Relaxed structures: Ti3Ir

One point defect at a time was put into Ti3Ir: Ti vacancy (site 1 of 2); Ir vacancy; Ti-on-Ir antisite. The perfect cell has 36 atoms. Its lattice was held, and the atoms relaxed.

A neutral Ti vacancy (site 1 of 2) in Ti3Ir (Immm), 36-atom cell, relaxed in r2SCAN:
{"group": "Immm", "cell": {"a": 9.131, "b": 9.224, "c": 13.317}, "sites": [["Ir", "2b", 0, 0.5, 0.5], ["Ir", "4h", 0, 0.1679, 0.5], ["Ir", "4j", 0, 0.5, 0.1658], ["Ir", "8l", 0, 0.1702, 0.1729], ["Ti", "4f", 0.2399, 0, 0.5], ["Ti", "4g", 0, 0.3304, 0], ["Ti", "4i", 0, 0, 0.334], ["Ti", "8l", 0, 0.3348, 0.3339], ["Ti", "8m", 0.2305, 0, 0.1674], ["Ti", "8n", 0.2394, 0.3364, 0.5], ["Ti", "16o", 0.2364, 0.3308, 0.1654]]}

A neutral Ti vacancy (site 1 of 2) in Ti3Ir (Immm), 36-atom cell, relaxed in PBEsol:
{"group": "Immm", "cell": {"a": 9.063, "b": 9.131, "c": 13.2}, "sites": [["Ir", "2a", 0, 0, 0], ["Ir", "4g", 0, 0.3318, 0], ["Ir", "4i", 0, 0, 0.3345], ["Ir", "8l", 0, 0.3312, 0.3283], ["Ti", "4f", 0.2409, 0.5, 0], ["Ti", "4h", 0, 0.1694, 0.5], ["Ti", "4j", 0, 0.5, 0.1659], ["Ti", "8l", 0, 0.1658, 0.1662], ["Ti", "8m", 0.2342, 0.5, 0.3313], ["Ti", "8n", 0.2431, 0.162, 0], ["Ti", "16o", 0.2386, 0.1695, 0.335]]}

A neutral Ir vacancy in Ti3Ir (Immm), 36-atom cell, relaxed in r2SCAN:
{"group": "Immm", "cell": {"a": 9.131, "b": 9.224, "c": 13.317}, "sites": [["Ir", "4h", 0, 0.3331, 0.5], ["Ir", "4i", 0, 0, 0.1651], ["Ir", "8l", 0, 0.3321, 0.1679], ["Ti", "2d", 0, 0.5, 0], ["Ti", "4e", 0.2382, 0.5, 0.5], ["Ti", "4g", 0, 0.1675, 0], ["Ti", "4j", 0, 0.5, 0.3353], ["Ti", "8l", 0, 0.159, 0.338], ["Ti", "8m", 0.231, 0.5, 0.1721], ["Ti", "8n", 0.2227, 0.1545, 0.5], ["Ti", "16o", 0.2383, 0.1716, 0.1642]]}

A neutral Ir vacancy in Ti3Ir (Immm), 36-atom cell, relaxed in PBEsol:
{"group": "Immm", "cell": {"a": 9.063, "b": 9.131, "c": 13.2}, "sites": [["Ir", "4h", 0, 0.3331, 0.5], ["Ir", "4i", 0, 0, 0.1657], ["Ir", "8l", 0, 0.3318, 0.1681], ["Ti", "2d", 0, 0.5, 0], ["Ti", "4e", 0.2399, 0.5, 0.5], ["Ti", "4g", 0, 0.1677, 0], ["Ti", "4j", 0, 0.5, 0.3354], ["Ti", "8l", 0, 0.1585, 0.339], ["Ti", "8m", 0.2331, 0.5, 0.1728], ["Ti", "8n", 0.2265, 0.1542, 0.5], ["Ti", "16o", 0.2403, 0.1717, 0.1642]]}

A neutral Ti-on-Ir antisite in Ti3Ir (Immm), 36-atom cell, relaxed in r2SCAN:
{"group": "Immm", "cell": {"a": 9.131, "b": 9.224, "c": 13.317}, "sites": [["Ir", "4h", 0, 0.3353, 0.5], ["Ir", "4i", 0, 0, 0.1655], ["Ir", "8l", 0, 0.3344, 0.1653], ["Ti", "2c", 0, 0, 0.5], ["Ti", "2d", 0, 0.5, 0], ["Ti", "4e", 0.2384, 0.5, 0.5], ["Ti", "4g", 0, 0.1658, 0], ["Ti", "4j", 0, 0.5, 0.3315], ["Ti", "8l", 0, 0.168, 0.3318], ["Ti", "8m", 0.2406, 0.5, 0.1646], ["Ti", "8n", 0.2355, 0.1801, 0.5], ["Ti", "16o", 0.2371, 0.1652, 0.1678]]}

A neutral Ti-on-Ir antisite in Ti3Ir (Immm), 36-atom cell, relaxed in PBEsol:
{"group": "Immm", "cell": {"a": 9.063, "b": 9.131, "c": 13.2}, "sites": [["Ir", "4h", 0, 0.3352, 0.5], ["Ir", "4i", 0, 0, 0.1659], ["Ir", "8l", 0, 0.3339, 0.1658], ["Ti", "2c", 0, 0, 0.5], ["Ti", "2d", 0, 0.5, 0], ["Ti", "4e", 0.2402, 0.5, 0.5], ["Ti", "4g", 0, 0.1659, 0], ["Ti", "4j", 0, 0.5, 0.3316], ["Ti", "8l", 0, 0.1682, 0.3324], ["Ti", "8m", 0.2416, 0.5, 0.1647], ["Ti", "8n", 0.2378, 0.1788, 0.5], ["Ti", "16o", 0.2391, 0.1648, 0.1678]]}
